Relaxed structures: CsOsNO3

In CsOsNO3, one O atom in 12 (3-fold site) was replaced by F, P or Cl. All runs used one cell of 24 atoms, in which the atoms and the lattice relaxed.

CsOsNO3 (Pnma), relaxed in r2SCAN:
{"group": "Pnma", "cell": {"a": 8.431, "b": 7.275, "c": 8.077}, "sites": [["Cs", "4c", 0.1342, 0.25, 0.1567], ["N", "4c", 0.2082, 0.75, 0.0518], ["O", "4c", 0.0343, 0.75, 0.4811], ["O", "8d", 0.1199, 0.0537, 0.7834], ["Os", "4c", 0.1219, 0.25, 0.6598]]}

CsOsNO3 (Pnma), relaxed in CAM-B3LYP:
{"group": "Pnma", "cell": {"a": 8.525, "b": 7.387, "c": 8.228}, "sites": [["Cs", "4c", 0.1332, 0.25, 0.1531], ["N", "4c", 0.2132, 0.75, 0.0501], ["O", "4c", 0.0321, 0.75, 0.4843], ["O", "8d", 0.1176, 0.0577, 0.7747], ["Os", "4c", 0.1205, 0.25, 0.6541]]}

F substituting for O (3-fold site) in CsOsNO3 (Pnma), 1 in 12, spin-polarized, relaxed in r2SCAN:
24
Lattice="-0.0507 7.2893 0.0642 -0.0192 0.0711 8.1108 8.3811 -0.0598 -0.0207" pbc="T T T"
O 4.44 5.686 0.212
N 1.718 5.278 0.462
Cs 1.104 1.984 1.298
Os 3.131 5.485 1.342
O 7.216 4.008 1.798
O 7.488 6.853 1.789
O 3.33 4.075 2.344
O 2.953 6.913 2.328
Cs 5.298 1.712 2.834
Os 7.325 5.439 2.79
N 5.89 5.586 3.646
O 0.242 5.366 3.963
O 8.094 1.575 4.198
N 2.439 1.98 4.521
Os 1.004 1.802 5.373
Cs 3.027 5.295 5.394
O 5.09 0.354 5.704
O 5.243 3.242 5.833
O 1.148 0.39 6.385
O 0.798 3.218 6.364
Os 5.201 1.729 6.759
Cs 7.188 5.48 6.872
N 6.542 1.633 7.743
F 3.761 2.487 7.829

F substituting for O (3-fold site) in CsOsNO3 (Pnma), 1 in 12, spin-polarized, relaxed in PBEsol:
24
Lattice="-0.0732 7.2623 0.0044 -0.0026 0.005 8.0601 8.3742 -0.0855 -0.0027" pbc="T T T"
O 4.365 5.635 0.069
N 1.618 5.627 0.417
Os 3.083 5.566 1.25
Cs 1.076 1.772 1.271
O 7.397 3.933 1.685
O 7.188 6.79 1.88
O 3.117 4.081 2.165
O 3.143 6.947 2.319
Cs 5.272 1.914 2.846
Os 7.302 5.298 2.774
N 5.886 5.119 3.672
O 0.26 5.412 3.901
O 8.079 1.68 4.139
N 2.446 2.025 4.414
Os 1.017 1.829 5.288
Cs 3.038 5.231 5.273
O 5.15 0.268 5.548
O 5.154 3.129 5.998
O 1.144 0.351 6.206
O 0.871 3.196 6.367
Os 5.236 1.524 6.75
Cs 7.187 5.354 6.792
N 6.634 1.378 7.662
F 3.851 2.086 7.985

F substituting for O (3-fold site) in CsOsNO3 (Pnma), 1 in 12, spin-polarized, relaxed in r2SCAN+D3(BJ)-ATM:
24
Lattice="-0.0445 7.2694 0.0611 -0.0224 0.0682 8.0264 8.2699 -0.0532 -0.0241" pbc="T T T"
O 4.393 5.754 0.249
N 1.686 5.237 0.473
Cs 1.096 2.007 1.307
Os 3.086 5.481 1.366
O 7.056 3.997 1.723
O 7.445 6.829 1.733
O 3.326 4.06 2.343
O 2.847 6.882 2.377
Os 7.228 5.416 2.725
Cs 5.228 1.662 2.759
N 5.802 5.62 3.585
O 0.252 5.27 3.897
O 7.978 1.51 4.172
N 2.421 2.009 4.486
Os 0.996 1.788 5.345
Cs 2.988 5.251 5.371
O 4.974 0.352 5.614
O 5.238 3.234 5.703
O 0.748 3.205 6.325
O 1.193 0.392 6.371
Os 5.126 1.737 6.651
Cs 7.092 5.507 6.769
N 6.458 1.602 7.644
F 3.715 2.575 7.701

F substituting for O (3-fold site) in CsOsNO3 (Pnma), 1 in 12, spin-polarized, relaxed in HSE06:
24
Lattice="-0.0589 7.3843 0.0706 -0.01 0.0773 8.3374 8.5687 -0.0688 -0.0112" pbc="T T T"
O 4.496 5.681 0.158
N 1.781 5.476 0.455
Cs 1.105 1.95 1.311
Os 3.206 5.592 1.304
O 7.486 4.09 1.923
O 7.549 6.934 1.992
O 3.334 4.189 2.314
O 3.145 7.032 2.269
Os 7.495 5.491 2.946
Cs 5.402 1.855 2.998
N 6.073 5.5 3.81
O 0.231 5.501 4.091
O 8.282 1.745 4.31
N 2.434 1.987 4.599
Os 1.015 1.859 5.459
Cs 3.107 5.404 5.488
O 5.263 0.386 5.909
O 5.251 3.264 6.191
O 1.085 0.407 6.4
O 0.897 3.239 6.501
Os 5.343 1.708 7.022
Cs 7.359 5.473 7.108
N 6.703 1.658 7.962
F 3.889 2.256 8.169

F substituting for O (3-fold site) in CsOsNO3 (Pnma), 1 in 12, spin-polarized, relaxed in CAM-B3LYP:
24
Lattice="-0.0562 7.3607 0.0853 -0.0034 0.0937 8.3126 8.528 -0.0659 -0.0046" pbc="T T T"
O 4.478 5.701 0.171
N 1.769 5.493 0.479
Cs 1.107 1.938 1.305
Os 3.191 5.586 1.32
O 7.465 4.093 1.901
O 7.498 6.936 2.016
O 3.321 4.161 2.296
O 3.136 7.001 2.322
Os 7.461 5.478 2.948
Cs 5.377 1.854 2.962
N 6.049 5.457 3.809
O 0.241 5.481 4.082
O 8.239 1.795 4.302
N 2.427 1.97 4.586
Os 1.014 1.868 5.442
Cs 3.091 5.444 5.473
O 5.259 0.412 5.873
O 5.173 3.289 6.232
O 1.055 0.408 6.372
O 0.929 3.242 6.496
Os 5.338 1.712 7.012
Cs 7.332 5.451 7.104
N 6.711 1.678 7.923
F 3.894 2.176 8.221

P substituting for O (3-fold site) in CsOsNO3 (Pnma), 1 in 12, spin-polarized, relaxed in r2SCAN:
24
Lattice="0 7.131 0 -0.2089 0 8.3922 8.6509 0 -0.2175" pbc="T T T"
O 4.513 5.348 0.161
N 1.761 5.348 0.439
Os 3.2 5.348 1.301
Cs 0.949 1.783 1.52
O 7.517 3.92 1.71
O 7.517 6.777 1.71
O 3.213 3.915 2.298
O 3.213 6.781 2.298
Os 7.447 5.348 2.71
Cs 5.444 1.783 2.831
N 5.967 5.348 3.497
O 0.058 5.348 4.126
O 8.269 1.783 4.158
N 2.365 1.783 4.689
Os 0.913 1.783 5.537
Cs 3.119 5.348 5.461
O 5.47 0.333 5.638
O 5.47 3.233 5.638
O 0.864 0.351 6.528
O 0.864 3.214 6.528
Os 5.45 1.783 6.635
Cs 7.334 5.348 6.999
N 6.705 1.783 7.766
P 3.684 1.783 7.919

P substituting for O (3-fold site) in CsOsNO3 (Pnma), 1 in 12, spin-polarized, relaxed in PBEsol:
24
Lattice="0 7.0783 0 -0.2469 0 8.3272 8.5911 0 -0.2566" pbc="T T T"
O 4.427 5.309 0.058
N 1.68 5.309 0.431
Os 3.153 5.309 1.248
Cs 0.939 1.77 1.502
O 7.464 3.874 1.669
O 7.464 6.743 1.669
O 3.195 3.868 2.239
O 3.195 6.75 2.239
Os 7.381 5.309 2.665
Cs 5.402 1.77 2.771
N 5.882 5.309 3.433
O 8.263 1.77 4.054
O 0.032 5.309 4.144
N 2.415 1.77 4.721
Cs 3.103 5.309 5.389
Os 0.924 1.77 5.522
O 5.409 0.314 5.561
O 5.409 3.226 5.561
O 0.833 0.329 6.503
O 0.833 3.21 6.503
Os 5.352 1.77 6.557
Cs 7.253 5.309 6.896
N 6.579 1.77 7.727
P 3.545 1.77 7.784

P substituting for O (3-fold site) in CsOsNO3 (Pnma), 1 in 12, spin-polarized, relaxed in r2SCAN+D3(BJ)-ATM:
24
Lattice="0 7.0873 0 -0.2077 0 8.2986 8.5971 0 -0.2153" pbc="T T T"
O 4.507 5.315 0.177
N 1.751 5.315 0.437
Os 3.184 5.315 1.309
Cs 0.949 1.772 1.494
O 7.474 3.889 1.664
O 7.474 6.742 1.664
O 3.187 3.883 2.307
O 3.187 6.748 2.307
Os 7.404 5.315 2.666
Cs 5.414 1.772 2.762
N 5.922 5.315 3.449
O 8.206 1.772 4.117
O 0.068 5.315 4.082
N 2.357 1.772 4.645
Cs 3.091 5.315 5.414
O 5.435 0.321 5.544
Os 0.904 1.772 5.494
O 5.435 3.223 5.544
O 0.856 0.34 6.485
Os 5.414 1.772 6.54
O 0.856 3.204 6.485
Cs 7.278 5.315 6.919
N 6.67 1.772 7.672
P 3.649 1.772 7.821

Cl substituting for O (3-fold site) in CsOsNO3 (Pnma), 1 in 12, spin-polarized, relaxed in r2SCAN:
24
Lattice="0 7.1529 0 -0.1254 0 8.3512 8.6395 0 -0.1296" pbc="T T T"
O 4.52 5.365 0.142
N 1.769 5.365 0.439
Os 3.214 5.365 1.292
Cs 0.981 1.788 1.502
O 7.522 3.935 1.77
O 7.522 6.794 1.77
O 3.235 3.935 2.292
O 3.235 6.794 2.292
Os 7.469 5.365 2.77
Cs 5.43 1.788 2.895
N 6.002 5.365 3.581
O 0.11 5.365 4.079
O 8.261 1.788 4.277
N 2.378 1.788 4.603
Cs 3.115 5.365 5.415
Os 0.967 1.788 5.514
O 5.445 0.336 5.725
O 5.445 3.24 5.725
O 0.963 0.357 6.505
O 0.963 3.219 6.505
Os 5.571 1.788 6.727
Cs 7.412 5.365 7.014
N 6.88 1.788 7.768
Cl 3.758 1.788 8.057

Cl substituting for O (3-fold site) in CsOsNO3 (Pnma), 1 in 12, spin-polarized, relaxed in PBEsol:
24
Lattice="0 7.0873 0 -0.1512 0 8.3971 8.5555 0 -0.1583" pbc="T T T"
O 4.352 5.315 0.029
N 1.617 5.315 0.498
Os 3.12 5.315 1.261
Cs 0.96 1.772 1.554
O 7.401 3.878 1.774
O 7.401 6.753 1.774
O 3.202 3.88 2.257
O 3.202 6.751 2.257
Os 7.365 5.315 2.768
Cs 5.349 1.772 2.984
N 5.904 5.315 3.607
O 0.104 5.315 4.095
O 8.196 1.772 4.248
N 2.401 1.772 4.589
Cs 3.098 5.315 5.373
Os 0.989 1.772 5.515
O 5.368 0.321 5.776
O 5.368 3.223 5.776
O 0.993 0.333 6.501
O 0.993 3.211 6.501
Os 5.508 1.772 6.784
Cs 7.346 5.315 6.995
N 6.862 1.772 7.777
Cl 3.752 1.772 8.171

Cl substituting for O (3-fold site) in CsOsNO3 (Pnma), 1 in 12, spin-polarized, relaxed in r2SCAN+D3(BJ)-ATM:
24
Lattice="0 7.1109 0 -0.1153 0 8.2663 8.5832 0 -0.1188" pbc="T T T"
O 4.512 5.333 0.156
N 1.758 5.333 0.436
Os 3.197 5.333 1.298
Cs 0.981 1.778 1.485
O 7.473 3.905 1.733
O 7.473 6.762 1.733
O 3.209 3.904 2.3
O 3.209 6.762 2.3
Os 7.423 5.333 2.734
Cs 5.401 1.778 2.847
N 5.955 5.333 3.545
O 0.121 5.333 4.032
O 8.2 1.778 4.254
N 2.376 1.778 4.562
Cs 3.097 5.333 5.375
Os 0.966 1.778 5.477
O 5.417 0.325 5.649
O 5.417 3.23 5.649
O 0.967 0.347 6.469
O 0.967 3.209 6.469
Os 5.545 1.778 6.65
Cs 7.365 5.333 6.95
N 6.853 1.778 7.693
Cl 3.733 1.778 7.976

Cl substituting for O (3-fold site) in CsOsNO3 (Pnma), 1 in 12, spin-polarized, relaxed in HSE06:
24
Lattice="0 7.2577 0 -0.1809 0 8.6732 8.7454 0 -0.1905" pbc="T T T"
O 4.401 5.443 0.058
N 1.695 5.443 0.512
Os 3.174 5.443 1.272
Cs 0.951 1.814 1.599
O 7.577 4.016 1.889
O 7.577 6.871 1.889
O 3.258 4.018 2.259
O 3.258 6.869 2.259
Os 7.541 5.443 2.873
Cs 5.448 1.814 3.078
N 6.107 5.443 3.713
O 0.089 5.443 4.211
O 8.389 1.814 4.364
N 2.379 1.814 4.74
Os 0.984 1.814 5.65
Cs 3.157 5.443 5.556
O 5.458 0.365 6.014
O 5.458 3.264 6.014
O 0.98 0.388 6.63
O 0.98 3.241 6.63
Os 5.612 1.814 6.998
Cs 7.509 5.443 7.169
N 6.932 1.814 8.007
Cl 3.859 1.814 8.407

Cl substituting for O (3-fold site) in CsOsNO3 (Pnma), 1 in 12, spin-polarized, relaxed in CAM-B3LYP:
24
Lattice="0 7.2573 0 -0.1677 0 8.6281 8.7007 0 -0.1768" pbc="T T T"
O 4.402 5.443 0.06
N 1.703 5.443 0.512
Os 3.173 5.443 1.272
Cs 0.948 1.814 1.585
O 7.554 4.016 1.882
O 7.554 6.87 1.882
O 3.255 4.018 2.261
O 3.255 6.868 2.261
Os 7.519 5.443 2.869
Cs 5.428 1.814 3.045
N 6.092 5.443 3.704
O 0.112 5.443 4.193
O 8.338 1.814 4.355
N 2.365 1.814 4.728
Cs 3.138 5.443 5.538
Os 0.975 1.814 5.631
O 5.43 0.361 5.981
O 5.43 3.268 5.981
O 0.969 0.388 6.611
O 0.969 3.241 6.611
Os 5.593 1.814 6.958
Cs 7.472 5.443 7.155
N 6.899 1.814 7.973
Cl 3.823 1.814 8.369
